Relaxed structures from a DFT study of Se on C's site in SiC (F-43m)

They can include metastable forms and reference structures, such as a clean host or a free molecule. Learned potentials proposed many of the starting structures, and made any amorphous part.

A periodic cell (C35SeSi36, charge +2), relaxed in r2SCAN:
72
Lattice="0 -4.3567 8.7134 8.7134 0 4.3567 -4.3567 8.7134 0" pbc="T T T"
Se 1.09 1.091 1.088
C -1.124 3.306 1.089
Si -2.216 4.392 2.187
Si 0.03 6.498 2.181
Si 2.376 -0.195 2.375
Si -0.193 2.376 2.371
C 1.088 -1.121 3.305
C -1.12 1.095 3.305
C 3.305 1.092 3.3
C 1.09 3.303 3.298
C -1.091 5.444 3.276
C 3.264 5.438 3.262
C 1.091 7.616 3.266
Si 0.001 0.007 4.377
Si 4.396 -0.001 4.387
Si 2.18 2.186 4.371
Si 6.519 2.182 4.359
Si -0.006 4.381 4.395
Si 4.352 4.354 4.354
Si -2.175 6.507 4.395
Si 2.156 6.498 4.35
C 3.276 -1.086 5.448
C 1.085 1.107 5.436
C 3.269 3.27 5.445
C 5.429 5.456 5.442
C 3.232 7.595 5.447
C 5.458 1.098 5.46
C -1.095 3.271 5.455
C -3.275 5.433 5.458
C 1.094 5.44 5.452
Si -0.001 -2.179 6.518
Si 2.187 0.04 6.502
Si 6.529 0.011 6.538
Si -0.003 2.185 6.54
Si 4.359 2.191 6.537
Si -2.186 4.356 6.528
Si 2.184 4.353 6.541
Si 0.039 6.544 6.512
Si 4.351 6.523 6.536
C 1.089 -1.053 7.586
C 5.455 -1.082 7.621
C -1.091 1.09 7.624
C 3.274 1.095 7.617
C -3.272 3.23 7.593
C 1.088 3.266 7.622
C 5.441 3.275 7.631
C -1.059 5.447 7.589
C 3.266 5.448 7.626
Si 2.373 -1.981 8.517
Si 6.54 -2.174 8.708
Si 0.002 0.019 8.711
Si 4.392 0.032 8.702
Si -2.184 2.16 8.715
Si 2.18 2.178 8.703
Si 6.504 2.192 8.748
Si 0.014 4.358 8.706
Si 4.346 4.357 8.715
C 5.436 -3.263 9.785
C 3.305 -1.057 9.798
C 7.623 -1.088 9.803
C 1.102 1.077 9.795
C 5.45 1.085 9.807
C -1.056 3.231 9.8
C 3.26 3.262 9.797
Si 4.377 -2.178 10.886
Si 2.181 0.009 10.884
Si 6.539 -0.002 10.896
Si 4.343 2.146 10.862
Si 2.145 4.351 10.853
C 7.586 -3.266 11.945
C 5.446 -1.088 11.98
Si 4.16 4.165 12.875

A periodic cell (C35SeSi36), relaxed in r2SCAN:
72
Lattice="0 -4.3567 8.7134 8.7134 0 4.3567 -4.3567 8.7134 0" pbc="T T T"
Se 1.09 1.073 1.086
C -1.133 3.303 1.072
Si -2.214 4.377 2.187
Si 0.016 6.502 2.184
Si 2.415 -0.246 2.417
Si -0.22 2.403 2.392
C 1.069 -1.132 3.305
C -1.125 1.084 3.302
C 3.306 1.1 3.3
C 1.099 3.303 3.296
C -1.097 5.436 3.268
C 3.259 5.432 3.258
C 1.086 7.61 3.259
Si 6.518 2.185 4.347
Si 4.344 4.347 4.343
Si 2.153 6.504 4.337
Si -0.008 -0.003 4.36
Si 4.382 -0.014 4.371
Si 2.183 2.193 4.355
Si -0.016 4.366 4.377
Si -2.175 6.512 4.379
C 3.269 -1.093 5.444
C 1.084 1.103 5.427
C -1.098 3.263 5.45
C 3.266 3.267 5.444
C 1.085 5.436 5.447
C 5.424 5.455 5.439
C 5.455 1.091 5.455
C -3.277 5.427 5.455
C 3.222 7.583 5.454
Si -0.011 -2.178 6.521
Si 2.184 0.025 6.505
Si 6.531 -0.001 6.543
Si -0.01 2.185 6.537
Si 4.353 2.189 6.536
Si -2.186 4.343 6.533
Si 2.18 4.346 6.54
Si 0.024 6.546 6.517
Si 4.341 6.528 6.541
C 1.07 -1.056 7.575
C 5.45 -1.09 7.617
C -1.095 1.086 7.615
C 3.267 1.093 7.611
C -3.27 3.219 7.584
C 1.085 3.26 7.615
C 5.432 3.269 7.625
C -1.065 5.432 7.58
C 3.259 5.441 7.624
Si 2.39 -1.956 8.481
Si 6.533 -2.173 8.7
Si -0.01 0.005 8.698
Si 4.378 0.02 8.688
Si -2.186 2.166 8.701
Si 2.174 2.176 8.693
Si 6.505 2.195 8.732
Si -0.003 4.343 8.691
Si 4.339 4.348 8.706
C 5.425 -3.27 9.778
C 3.304 -1.06 9.799
C 7.617 -1.092 9.796
C 1.096 1.069 9.79
C 5.443 1.082 9.798
C -1.058 3.22 9.782
C 3.253 3.256 9.788
Si 4.366 -2.173 10.888
Si 2.182 -0.005 10.885
Si 6.535 -0.01 10.894
Si 4.334 2.148 10.864
Si 2.143 4.339 10.857
C 7.574 -3.262 11.935
C 5.442 -1.091 11.975
Si 4.118 4.122 12.835

A periodic cell (C35SeSi36, charge +1, atomic moments summing to 0.2 μB), relaxed in r2SCAN:
72
Lattice="0 -4.3567 8.7134 8.7134 0 4.3567 -4.3567 8.7134 0" pbc="T T T"
Se 1.09 1.082 1.088
C -1.13 3.306 1.076
Si -2.216 4.385 2.186
Si 0.025 6.5 2.181
Si 2.399 -0.226 2.399
Si -0.213 2.395 2.385
C 1.076 -1.128 3.305
C -1.124 1.087 3.304
C 3.305 1.098 3.3
C 1.096 3.304 3.297
C -1.093 5.441 3.27
C 3.262 5.437 3.26
C 1.088 7.614 3.262
Si 4.348 4.351 4.348
Si 2.154 6.502 4.342
Si -0.004 0.002 4.368
Si 4.389 -0.007 4.379
Si 2.182 2.191 4.362
Si 6.516 2.184 4.351
Si -0.012 4.374 4.385
Si -2.175 6.509 4.386
C 3.272 -1.09 5.444
C 1.084 1.106 5.429
C 3.268 3.27 5.444
C 1.09 5.438 5.449
C 5.426 5.456 5.44
C 5.457 1.096 5.458
C -1.096 3.266 5.45
C -3.276 5.43 5.455
C 3.226 7.588 5.452
Si -0.007 -2.178 6.518
Si 2.185 0.034 6.501
Si 6.529 0.004 6.54
Si -0.006 2.184 6.536
Si 4.355 2.19 6.536
Si -2.186 4.348 6.528
Si 2.181 4.349 6.54
Si 0.03 6.545 6.513
Si 4.345 6.525 6.538
C 1.077 -1.054 7.578
C 5.451 -1.087 7.618
C -1.093 1.088 7.617
C 3.269 1.093 7.615
C -3.269 3.223 7.587
C 1.085 3.263 7.618
C 5.436 3.272 7.626
C -1.062 5.436 7.582
C 3.261 5.444 7.624
Si 2.386 -1.965 8.493
Si 6.535 -2.174 8.703
Si -0.004 0.012 8.703
Si 4.384 0.025 8.693
Si -2.185 2.162 8.707
Si 2.177 2.178 8.698
Si 6.504 2.194 8.739
Si 0.004 4.35 8.698
Si 4.342 4.353 8.71
C 5.429 -3.266 9.78
C 3.306 -1.058 9.8
C 7.619 -1.09 9.798
C 1.1 1.072 9.791
C 5.446 1.084 9.801
C -1.056 3.224 9.789
C 3.257 3.26 9.793
Si 4.371 -2.176 10.886
Si 2.183 0.003 10.885
Si 6.536 -0.005 10.893
Si 4.339 2.148 10.862
Si 2.143 4.346 10.855
C 7.579 -3.261 11.938
C 5.443 -1.088 11.976
Si 4.135 4.14 12.85

A periodic cell (C71SeSi72, charge +2), relaxed in r2SCAN:
144
Lattice="-8.7134 -6.535 6.535 -8.7134 -6.535 -6.535 8.7134 -6.535 6.535" pbc="T T T"
Si -6.331 -6.74 -4.151
C -7.627 -7.66 -3.23
C -5.409 -5.445 -3.23
Si -10.884 -8.71 -2.181
Si -8.713 -6.534 -2.152
Si -6.529 -8.752 -2.137
Si -4.318 -6.545 -2.138
C -9.804 -11.983 -1.085
C -5.44 -11.983 -1.085
C -11.972 -9.796 -1.093
C -7.628 -9.818 -1.074
C -3.266 -9.802 -1.09
C -9.801 -7.625 -1.087
C -5.443 -7.628 -1.081
C -3.256 -5.442 -1.074
Si -8.712 -13.065 0.008
Si -10.886 -10.89 -0.003
Si -6.534 -10.901 0.007
Si -2.201 -10.891 0
Si -8.715 -8.719 0.006
Si -4.356 -8.717 0.006
Si 0 -8.687 0
Si -6.536 -6.537 0.005
Si -2.171 -6.53 0.008
Si -4.362 -4.362 0.008
Si -2.212 -2.219 -0.009
C -9.805 -14.157 1.09
C -5.44 -14.157 1.09
C -11.98 -11.98 1.087
C -7.624 -11.981 1.09
C -3.267 -11.979 1.091
Se 1.09 -11.981 1.089
C -9.806 -9.805 1.09
C -5.444 -9.805 1.089
C -1.125 -9.764 1.089
C -7.624 -7.628 1.087
C -3.279 -7.611 1.087
C 1.093 -7.622 1.087
C -5.453 -5.446 1.091
C -1.079 -5.449 1.092
C -3.274 -3.283 1.095
C 1.087 -3.269 1.089
C -1.124 -1.125 1.09
Si -10.889 -13.071 2.179
Si -6.533 -13.063 2.171
Si -2.2 -13.068 2.178
Si -13.047 -10.892 2.177
Si -8.715 -10.899 2.172
Si -4.362 -10.889 2.181
Si -10.893 -8.716 2.172
Si -6.534 -8.717 2.172
Si -2.216 -8.675 2.19
Si 2.179 -8.689 2.178
Si -8.711 -6.54 2.171
Si -4.364 -6.529 2.176
Si 0.005 -6.533 2.184
Si -2.168 -4.364 2.175
Si 2.175 -4.362 2.183
Si -0.001 -2.203 2.179
Si -0.204 -10.686 2.384
C -11.975 -14.164 3.272
C -3.264 -14.16 3.267
C -7.628 -14.143 3.253
C -9.807 -11.981 3.265
C -5.444 -11.98 3.266
C -1.124 -11.981 3.305
C -11.983 -9.802 3.268
C -7.621 -9.816 3.253
C -3.274 -9.798 3.273
C 1.092 -9.767 3.303
C -9.804 -7.63 3.259
C -5.447 -7.626 3.266
C -1.089 -7.619 3.274
C 3.269 -7.623 3.268
C -3.256 -5.45 3.256
C 1.092 -5.448 3.273
C -1.087 -3.271 3.27
C 3.269 -3.275 3.274
Si -6.528 -15.208 4.317
Si -8.721 -8.752 4.318
Si -6.535 -6.535 4.333
Si -4.317 -4.346 4.321
Si -10.885 -15.251 4.36
Si -8.715 -13.064 4.351
Si -4.355 -13.064 4.351
Si -10.892 -10.896 4.354
Si -6.535 -10.896 4.352
Si -2.214 -10.88 4.396
Si 2.18 -10.89 4.382
Si -4.363 -8.71 4.361
Si -0.005 -8.677 4.398
Si 4.352 -8.716 4.355
Si -2.177 -6.531 4.361
Si 2.182 -6.532 4.363
Si 0 -4.365 4.362
Si 4.357 -4.363 4.36
C -7.626 -16.3 5.409
C -9.802 -14.156 5.445
C -5.442 -14.151 5.44
C -7.624 -11.981 5.441
C 1.09 -11.979 5.448
C -9.803 -9.811 5.441
C -5.447 -9.805 5.446
C 3.27 -9.803 5.449
C -7.622 -7.661 5.41
C -3.269 -7.625 5.446
C 5.444 -7.63 5.442
C -5.41 -5.446 5.409
C -3.277 -11.984 5.458
C -1.091 -9.799 5.455
C 1.096 -7.612 5.462
Si -6.331 -17.22 6.33
Si -8.917 -6.739 6.329
Si -4.319 -15.209 6.524
Si -6.535 -13.063 6.53
Si -2.17 -13.063 6.539
Si -8.712 -10.899 6.532
Si -4.363 -10.896 6.54
Si 0.004 -10.886 6.543
Si -6.536 -8.739 6.536
Si -2.178 -8.71 6.54
Si 2.182 -8.71 6.542
Si -4.334 -6.534 6.534
Si 4.356 -6.538 6.535
C -5.409 -16.3 7.624
C -3.257 -14.144 7.626
C -5.453 -11.979 7.624
C -1.081 -11.981 7.624
C -3.256 -9.816 7.621
C 1.092 -9.799 7.627
C -5.409 -7.661 7.624
Si -4.364 -13.065 8.707
Si -2.171 -10.898 8.708
Si 2.178 -10.888 8.711
Si -4.32 -8.754 8.724
Si 0 -8.709 8.708
Si 4.359 -8.712 8.709
C -3.278 -11.977 9.788
C 1.088 -11.983 9.801
C -1.089 -9.801 9.8
C 3.272 -9.798 9.798
Si -2.214 -13.08 10.851
Si 0 -10.891 10.866
C -1.126 -11.98 11.943

A periodic cell (C71SeSi72), relaxed in r2SCAN:
144
Lattice="-8.7134 -6.535 6.535 -8.7134 -6.535 -6.535 8.7134 -6.535 6.535" pbc="T T T"
Si -6.319 -6.754 -4.144
C -7.629 -7.663 -3.229
C -5.407 -5.444 -3.231
Si -10.882 -8.709 -2.185
Si -6.527 -8.749 -2.142
Si -4.326 -6.549 -2.142
C -9.805 -11.984 -1.084
C -5.441 -11.984 -1.083
C -11.971 -9.795 -1.096
C -7.628 -9.82 -1.077
C -3.271 -9.803 -1.09
C -9.801 -7.624 -1.087
C -5.445 -7.631 -1.078
C -3.259 -5.445 -1.077
Si -8.715 -13.067 0.007
Si -10.888 -10.889 -0.004
Si -6.534 -10.9 0.006
Si -2.196 -10.887 -0.001
Si -8.717 -8.721 0.002
Si -4.358 -8.717 0.007
Si -0.004 -8.695 -0.002
Si -6.538 -6.538 0.004
Si -2.173 -6.529 0.008
Si -4.365 -4.365 0.005
Si -0.001 -4.365 -0.002
Si -2.211 -2.214 -0.011
C -9.806 -14.159 1.091
C -11.982 -11.981 1.088
C -7.626 -11.982 1.09
C -3.269 -11.98 1.09
Se 1.089 -11.982 1.09
C -9.807 -9.806 1.089
C -5.446 -9.806 1.089
C -1.129 -9.763 1.084
C -7.626 -7.631 1.087
C -3.281 -7.61 1.09
C 1.09 -7.623 1.087
C -5.456 -5.447 1.09
C -1.08 -5.449 1.091
C -3.277 -3.284 1.091
C 1.087 -3.269 1.09
C -1.129 -1.128 1.094
Si -8.715 -15.244 2.176
Si -10.89 -13.076 2.18
Si -6.533 -13.065 2.171
Si -2.197 -13.073 2.18
Si -13.054 -10.888 2.178
Si -8.717 -10.899 2.172
Si -4.363 -10.887 2.181
Si -10.894 -8.717 2.17
Si -6.535 -8.719 2.174
Si -2.214 -8.68 2.192
Si 2.181 -8.697 2.179
Si -8.711 -6.539 2.173
Si -4.366 -6.527 2.177
Si 0.002 -6.531 2.185
Si -2.17 -4.365 2.174
Si 2.176 -4.364 2.183
Si -0.005 -2.195 2.179
Si -0.216 -10.674 2.389
C -11.973 -14.167 3.276
C -3.27 -14.16 3.268
C -7.629 -14.143 3.256
C -9.809 -11.981 3.263
C -5.446 -11.98 3.264
C -1.129 -11.982 3.303
C -11.981 -9.803 3.268
C -7.623 -9.818 3.254
C -3.279 -9.797 3.275
C 1.093 -9.765 3.304
C -9.805 -7.631 3.254
C -5.449 -7.625 3.265
C -1.091 -7.619 3.272
C 3.268 -7.622 3.265
C -3.258 -5.449 3.257
C 1.091 -5.449 3.275
C -1.087 -3.272 3.266
C 3.268 -3.277 3.271
Si -6.527 -15.213 4.321
Si -8.725 -8.748 4.321
Si -6.533 -6.538 4.339
Si -4.323 -4.344 4.323
Si -10.883 -15.254 4.363
Si -8.72 -13.064 4.352
Si -4.359 -13.063 4.353
Si -0.004 -13.071 4.375
Si -10.892 -10.897 4.356
Si -6.534 -10.897 4.354
Si -2.211 -10.878 4.392
Si 2.181 -10.89 4.374
Si -4.368 -8.709 4.363
Si -0.009 -8.682 4.394
Si 4.347 -8.719 4.352
Si -2.177 -6.531 4.359
Si 2.183 -6.532 4.362
Si -0.004 -4.366 4.361
Si 4.354 -4.365 4.358
C -7.629 -16.299 5.407
C -9.804 -14.155 5.448
C -5.445 -14.149 5.442
C -7.627 -11.981 5.44
C 1.089 -11.981 5.444
C -9.805 -9.812 5.443
C -5.449 -9.806 5.449
C 3.267 -9.805 5.449
C -7.622 -7.663 5.408
C -3.267 -7.625 5.446
C 5.439 -7.632 5.438
C -5.409 -5.448 5.409
C -3.279 -11.983 5.457
C -1.092 -9.799 5.458
C 1.093 -7.612 5.46
Si -6.321 -17.209 6.323
Si -8.931 -6.753 6.322
Si -4.325 -15.214 6.521
Si -6.537 -13.061 6.529
Si -2.17 -13.061 6.537
Si -4.364 -10.897 6.54
Si 0.003 -10.889 6.54
Si -6.535 -8.73 6.535
Si -2.179 -8.711 6.541
Si 2.181 -8.711 6.54
Si -4.341 -6.539 6.532
Si 4.355 -6.543 6.534
C -5.408 -16.298 7.628
C -3.257 -14.143 7.622
C -5.455 -11.98 7.623
C -1.079 -11.981 7.624
C -3.257 -9.818 7.624
C 1.09 -9.799 7.626
C -5.407 -7.664 7.619
C 3.27 -7.624 7.625
Si -4.365 -13.064 8.706
Si -2.17 -10.901 8.71
Si 2.177 -10.889 8.712
Si -4.324 -8.749 8.726
Si 4.357 -8.713 8.708
C -3.278 -11.98 9.79
C 1.088 -11.983 9.804
C -1.089 -9.804 9.799
C 3.27 -9.798 9.795
Si -2.21 -13.084 10.854
Si -0.003 -10.89 10.873
C -1.13 -11.979 11.943

A periodic cell (C71SeSi72, charge +1, atomic moments summing to 0.2 μB), relaxed in r2SCAN:
144
Lattice="-8.7134 -6.535 6.535 -8.7134 -6.535 -6.535 8.7134 -6.535 6.535" pbc="T T T"
Si -6.324 -6.748 -4.146
C -7.627 -7.662 -3.229
C -5.407 -5.445 -3.23
Si -10.882 -8.71 -2.182
Si -8.714 -6.535 -2.156
Si -6.528 -8.752 -2.139
Si -4.321 -6.547 -2.139
C -9.804 -11.984 -1.084
C -5.439 -11.984 -1.083
C -11.971 -9.796 -1.093
C -7.628 -9.821 -1.074
C -3.269 -9.803 -1.089
C -9.8 -7.625 -1.086
C -5.444 -7.63 -1.08
C -3.256 -5.443 -1.074
Si -8.713 -13.066 0.009
Si -10.886 -10.889 -0.002
Si -6.533 -10.901 0.008
Si -2.198 -10.889 0
Si -8.716 -8.721 0.004
Si -4.357 -8.717 0.007
Si -0.001 -8.692 0
Si -6.537 -6.538 0.005
Si -2.171 -6.531 0.009
Si -4.364 -4.364 0.007
Si -2.212 -2.217 -0.009
C -9.805 -14.158 1.091
C -5.441 -14.159 1.091
C -11.98 -11.981 1.089
C -7.624 -11.982 1.091
C -3.268 -11.98 1.091
Se 1.091 -11.982 1.09
C -9.806 -9.806 1.091
C -5.444 -9.806 1.09
C -1.127 -9.764 1.087
C -7.624 -7.63 1.087
C -3.28 -7.61 1.09
C 1.092 -7.623 1.088
C -5.455 -5.447 1.091
C -1.078 -5.45 1.093
C -3.276 -3.285 1.094
C 1.088 -3.269 1.091
C -1.126 -1.127 1.093
Si -8.714 -15.244 2.176
Si -10.889 -13.074 2.181
Si -6.532 -13.064 2.172
Si -2.197 -13.071 2.18
Si -13.05 -10.89 2.179
Si -8.716 -10.9 2.173
Si -4.362 -10.888 2.182
Si -10.893 -8.716 2.173
Si -6.534 -8.719 2.174
Si -2.214 -8.677 2.191
Si 2.181 -8.693 2.179
Si -8.711 -6.54 2.173
Si -4.365 -6.529 2.178
Si 0.004 -6.533 2.186
Si -2.168 -4.365 2.175
Si 2.176 -4.363 2.184
Si -0.002 -2.199 2.18
Si -0.209 -10.68 2.386
C -11.973 -14.166 3.275
C -3.267 -14.16 3.269
C -7.628 -14.143 3.254
C -9.808 -11.981 3.265
C -5.444 -11.98 3.266
C -1.126 -11.982 3.304
C -11.981 -9.803 3.269
C -7.621 -9.818 3.254
C -3.276 -9.798 3.275
C 1.093 -9.766 3.304
C -9.804 -7.631 3.258
C -5.448 -7.626 3.267
C -1.09 -7.62 3.274
C 3.269 -7.623 3.267
C -3.256 -5.45 3.257
C 1.092 -5.449 3.275
C -1.086 -3.272 3.269
C 3.269 -3.276 3.273
Si -6.527 -15.21 4.32
Si -8.721 -8.75 4.321
Si -6.534 -6.537 4.338
Si -4.319 -4.346 4.323
Si -10.883 -15.253 4.363
Si -8.717 -13.064 4.353
Si -4.357 -13.064 4.353
Si -10.891 -10.896 4.357
Si -6.534 -10.896 4.354
Si -2.212 -10.88 4.395
Si 2.181 -10.89 4.378
Si -4.365 -8.71 4.363
Si -0.005 -8.68 4.397
Si 4.35 -8.718 4.354
Si -2.176 -6.532 4.361
Si 2.183 -6.533 4.364
Si -0.002 -4.366 4.362
Si 4.356 -4.364 4.36
C -7.627 -16.3 5.409
C -9.802 -14.156 5.448
C -5.443 -14.151 5.442
C -7.625 -11.981 5.442
C 1.09 -11.98 5.446
C -9.803 -9.811 5.443
C -5.448 -9.805 5.448
C 3.269 -9.805 5.449
C -7.622 -7.662 5.41
C -3.267 -7.625 5.447
C 5.442 -7.631 5.44
C -5.409 -5.447 5.41
C -3.278 -11.984 5.459
C -1.09 -9.8 5.457
C 1.095 -7.612 5.462
Si -6.325 -17.215 6.327
Si -8.924 -6.747 6.327
Si -4.321 -15.211 6.524
Si -6.535 -13.062 6.53
Si -2.169 -13.063 6.538
Si -8.713 -10.9 6.534
Si -4.363 -10.896 6.541
Si 0.004 -10.888 6.542
Si -6.535 -8.734 6.537
Si -2.177 -8.711 6.541
Si 2.183 -8.712 6.542
Si -4.337 -6.537 6.534
Si 4.356 -6.541 6.535
C -5.407 -16.299 7.627
C -3.255 -14.143 7.625
C -5.454 -11.979 7.624
C -1.079 -11.981 7.624
C -3.255 -9.818 7.623
C 1.091 -9.799 7.627
C -5.407 -7.663 7.622
Si -4.364 -13.065 8.707
Si -2.169 -10.899 8.71
Si 2.178 -10.889 8.712
Si -4.32 -8.752 8.725
Si 4.358 -8.713 8.709
C -3.278 -11.979 9.789
C 1.089 -11.983 9.803
C -1.088 -9.803 9.801
C 3.271 -9.799 9.798
Si -2.212 -13.082 10.853
Si -0.001 -10.891 10.871
C -1.127 -11.979 11.944

A periodic cell (C35SeSi36, charge +1, net moment 1 μB), relaxed in HSE06:
72
Lattice="0 -4.3567 8.7134 8.7134 0 4.3567 -4.3567 8.7134 0" pbc="T T T"
Se 1.088 1.081 1.085
C -1.129 3.306 1.082
Si -2.216 4.386 2.187
Si 0.023 6.501 2.183
Si 2.393 -0.219 2.396
Si -0.207 2.39 2.381
C 1.079 -1.126 3.305
C -1.123 1.091 3.301
C 3.306 1.095 3.299
C 1.092 3.304 3.296
C -1.095 5.442 3.272
C 3.261 5.434 3.258
C 1.09 7.614 3.262
Si 4.348 4.35 4.348
Si 2.155 6.501 4.342
Si -0.004 0.003 4.367
Si 4.388 -0.009 4.379
Si 2.18 2.189 4.361
Si 6.52 2.184 4.351
Si -0.013 4.375 4.386
Si -2.176 6.509 4.388
C 3.271 -1.089 5.446
C 1.084 1.105 5.431
C 3.267 3.268 5.442
C 1.09 5.439 5.448
C 5.426 5.457 5.439
C 3.227 7.589 5.447
C 5.458 1.094 5.454
C -1.098 3.269 5.453
C -3.278 5.43 5.457
Si -0.008 -2.178 6.52
Si 2.185 0.034 6.503
Si 6.53 0.004 6.539
Si -0.008 2.185 6.537
Si 4.357 2.19 6.534
Si 2.181 4.348 6.538
Si -2.187 4.35 6.531
Si 0.031 6.544 6.513
Si 4.345 6.526 6.538
C 1.079 -1.054 7.58
C 5.452 -1.086 7.617
C -1.094 1.088 7.619
C 3.271 1.095 7.612
C -3.274 3.225 7.587
C 1.086 3.262 7.618
C 5.438 3.271 7.626
C -1.062 5.441 7.586
C 3.262 5.443 7.623
Si 2.378 -1.97 8.499
Si 6.536 -2.174 8.701
Si -0.004 0.012 8.704
Si 4.385 0.027 8.693
Si -2.185 2.164 8.707
Si 2.177 2.176 8.697
Si 6.505 2.194 8.74
Si 0.006 4.35 8.698
Si 4.343 4.352 8.708
C 5.431 -3.266 9.781
C 3.304 -1.059 9.794
C 7.62 -1.091 9.797
C 1.098 1.074 9.793
C 5.448 1.083 9.802
C -1.059 3.227 9.792
C 3.257 3.258 9.79
Si 4.37 -2.175 10.885
Si 2.181 0.001 10.883
Si 6.538 -0.007 10.894
Si 4.339 2.146 10.861
Si 2.144 4.343 10.852
C 7.579 -3.267 11.938
C 5.444 -1.091 11.977
Si 4.141 4.146 12.856

A periodic cell (C35SeSi36, charge +1, net moment 1 μB), relaxed in DD-RSH-CAM:
72
Lattice="0 -4.3567 8.7134 8.7134 0 4.3567 -4.3567 8.7134 0" pbc="T T T"
Se 1.088 1.081 1.085
C -1.129 3.306 1.081
Si -2.216 4.386 2.187
Si 0.023 6.501 2.183
Si 2.392 -0.218 2.395
Si -0.207 2.39 2.381
C 1.078 -1.127 3.305
C -1.124 1.091 3.302
C 3.306 1.095 3.299
C 1.092 3.305 3.297
C -1.095 5.442 3.272
C 3.261 5.434 3.258
C 1.089 7.614 3.262
Si 4.348 4.35 4.347
Si 2.155 6.501 4.342
Si -0.004 0.004 4.367
Si 4.388 -0.009 4.379
Si 2.179 2.189 4.361
Si 6.52 2.184 4.352
Si -0.013 4.375 4.386
Si -2.177 6.509 4.388
C 3.271 -1.09 5.446
C 1.084 1.105 5.431
C 3.267 3.267 5.442
C 1.09 5.439 5.448
C 5.426 5.456 5.439
C 3.227 7.589 5.448
C 5.458 1.094 5.455
C -1.098 3.269 5.453
C -3.278 5.429 5.456
Si -0.007 -2.178 6.52
Si 2.185 0.034 6.503
Si 6.53 0.005 6.539
Si -0.008 2.185 6.538
Si 4.357 2.19 6.534
Si 2.181 4.349 6.538
Si -2.187 4.351 6.531
Si 0.031 6.545 6.513
Si 4.345 6.526 6.538
C 1.079 -1.054 7.58
C 5.452 -1.086 7.617
C -1.094 1.087 7.62
C 3.271 1.095 7.612
C -3.273 3.224 7.587
C 1.085 3.263 7.618
C 5.438 3.271 7.626
C -1.062 5.441 7.585
C 3.262 5.443 7.622
Si 2.378 -1.97 8.499
Si 6.537 -2.174 8.701
Si -0.004 0.012 8.705
Si 4.385 0.027 8.693
Si -2.185 2.164 8.707
Si 2.177 2.177 8.697
Si 6.505 2.194 8.74
Si 0.006 4.35 8.699
Si 4.343 4.352 8.708
C 5.431 -3.266 9.78
C 3.305 -1.058 9.795
C 7.62 -1.091 9.797
C 1.099 1.075 9.793
C 5.448 1.083 9.802
C -1.058 3.226 9.792
C 3.258 3.258 9.79
Si 4.37 -2.175 10.885
Si 2.181 0.001 10.882
Si 6.538 -0.007 10.894
Si 4.339 2.146 10.861
Si 2.144 4.344 10.852
C 7.579 -3.267 11.938
C 5.444 -1.091 11.977
Si 4.141 4.146 12.856

A periodic cell (C35SeSi36, charge +2), relaxed in HSE06:
72
Lattice="0 -4.3567 8.7134 8.7134 0 4.3567 -4.3567 8.7134 0" pbc="T T T"
Se 1.09 1.09 1.089
C -1.125 3.308 1.087
Si -2.217 4.393 2.187
Si 0.032 6.497 2.181
Si 2.384 -0.203 2.383
Si -0.202 2.386 2.38
C 1.087 -1.122 3.307
C -1.12 1.094 3.306
C 3.306 1.093 3.301
C 1.091 3.306 3.299
C -1.091 5.445 3.276
C 3.264 5.438 3.262
C 1.091 7.617 3.266
Si 2.155 6.498 4.349
Si 0.002 0.008 4.377
Si 4.396 -0.001 4.389
Si 2.181 2.188 4.371
Si 6.518 2.182 4.359
Si -0.007 4.383 4.395
Si 4.352 4.355 4.354
Si -2.176 6.505 4.397
C 3.276 -1.086 5.447
C 1.086 1.108 5.436
C 3.27 3.271 5.445
C 5.428 5.457 5.443
C 3.231 7.593 5.448
C 5.459 1.098 5.461
C -1.094 3.271 5.455
C -3.276 5.432 5.459
C 1.095 5.44 5.453
Si -0.002 -2.179 6.518
Si 2.187 0.041 6.501
Si 6.528 0.01 6.539
Si -0.003 2.185 6.539
Si 4.359 2.191 6.537
Si -2.186 4.355 6.528
Si 2.184 4.353 6.541
Si 0.038 6.544 6.511
Si 4.35 6.523 6.538
C 1.088 -1.052 7.584
C 5.454 -1.083 7.621
C -1.09 1.09 7.624
C 3.274 1.095 7.617
C -3.271 3.228 7.593
C 1.088 3.266 7.622
C 5.441 3.275 7.631
C -1.059 5.445 7.588
C 3.265 5.448 7.627
Si 2.38 -1.973 8.508
Si 6.539 -2.173 8.709
Si 0.003 0.019 8.711
Si 4.392 0.033 8.701
Si -2.184 2.159 8.715
Si 2.18 2.178 8.703
Si 6.504 2.192 8.748
Si 0.014 4.357 8.706
Si 4.346 4.356 8.715
C 5.435 -3.263 9.784
C 3.307 -1.057 9.799
C 7.624 -1.088 9.802
C 1.104 1.077 9.794
C 5.451 1.084 9.807
C -1.055 3.23 9.8
C 3.26 3.262 9.798
Si 4.378 -2.178 10.886
Si 2.182 0.01 10.884
Si 6.539 -0.002 10.895
Si 4.344 2.145 10.861
Si 2.144 4.35 10.853
C 7.584 -3.265 11.944
C 5.446 -1.088 11.98
Si 4.151 4.156 12.867
